Relaxed structures: BaMnGe

The amount of Ca in BaMnGe was varied, by putting it in place of one Ba atom in cells of 24 and 12 atoms. In each cell the atoms and the lattice relaxed.

BaMnGe (P4/nmm), spin-polarized, relaxed in LDA (VASP):
{"group": "P4/nmm", "origin": 2, "cell": {"a": 3.946, "c": 9.985}, "sites": [["Ba", "2c", 0.25, 0.25, 0.6995], ["Ge", "2c", 0.25, 0.25, 0.1339], ["Mn", "2a", 0.25, 0.75, 0]]}

BaMnGe (P4/nmm), spin-polarized, relaxed in PBE (GPAW):
{"group": "P4/nmm", "origin": 2, "cell": {"a": 4.091, "c": 10.289}, "sites": [["Ba", "2c", 0.25, 0.25, 0.7015], ["Ge", "2c", 0.25, 0.25, 0.1334], ["Mn", "2a", 0.25, 0.75, 0]]}

Ca substituting for Ba in BaMnGe (P4/nmm), 12.5% Ca, spin-polarized, relaxed in LDA (VASP):
{"group": "I4mm", "cell": {"a": 7.886, "c": 19.222}, "sites": [["Ba", "2a", 0, 0, 0.0994], ["Ba", "4b", 0, 0.5, 0.0923], ["Ba", "8c", 0.2455, 0.2455, 0.4041], ["Ca", "2a", 0, 0, 0.6193], ["Ge", "2a", 0, 0, 0.3074], ["Ge", "2a", 0, 0, 0.8181], ["Ge", "4b", 0, 0.5, 0.3244], ["Ge", "8c", 0.2464, 0.2464, 0.6789], ["Mn", "8d", 0, 0.2556, 0.7507], ["Mn", "8d", 0, 0.2636, 0.2469]]}

Ca substituting for Ba in BaMnGe (P4/nmm), 25% Ca, spin-polarized, relaxed in LDA (VASP):
12
Lattice="-3.9089 3.9089 0 -3.9089 -3.9089 0 3.9089 0 9.361" pbc="T T T"
Ge -3.909 -1.954 1.247
Ge -3.909 1.954 1.398
Ba -5.863 0 2.983
Ba -1.954 0 2.983
Ba 0 -1.954 6.31
Ca 0 1.954 6.795
Ge -1.954 0 7.944
Ge 1.954 0 7.944
Mn 0 0.044 9.321
Mn -1.911 1.954 9.321
Mn 1.911 1.954 9.321
Mn 0 3.865 9.321

Ca substituting for Ba in BaMnGe (P4/nmm), 25% Ca, spin-polarized, relaxed in PBE (GPAW):
12
Lattice="-4.0544 4.0544 0 -4.0544 -4.0544 0 4.0544 0 9.7772" pbc="T T T"
Ge -4.054 -2.027 1.268
Ge -4.054 2.027 1.441
Ba -6.082 0 3.049
Ba -2.027 0 3.049
Ba 0 -2.027 6.663
Ca 0 2.027 7.136
Ge -2.027 0 8.332
Ge 2.027 0 8.332
Mn 0 0.046 9.737
Mn -1.981 2.027 9.737
Mn 1.981 2.027 9.737
Mn 0 4.008 9.737
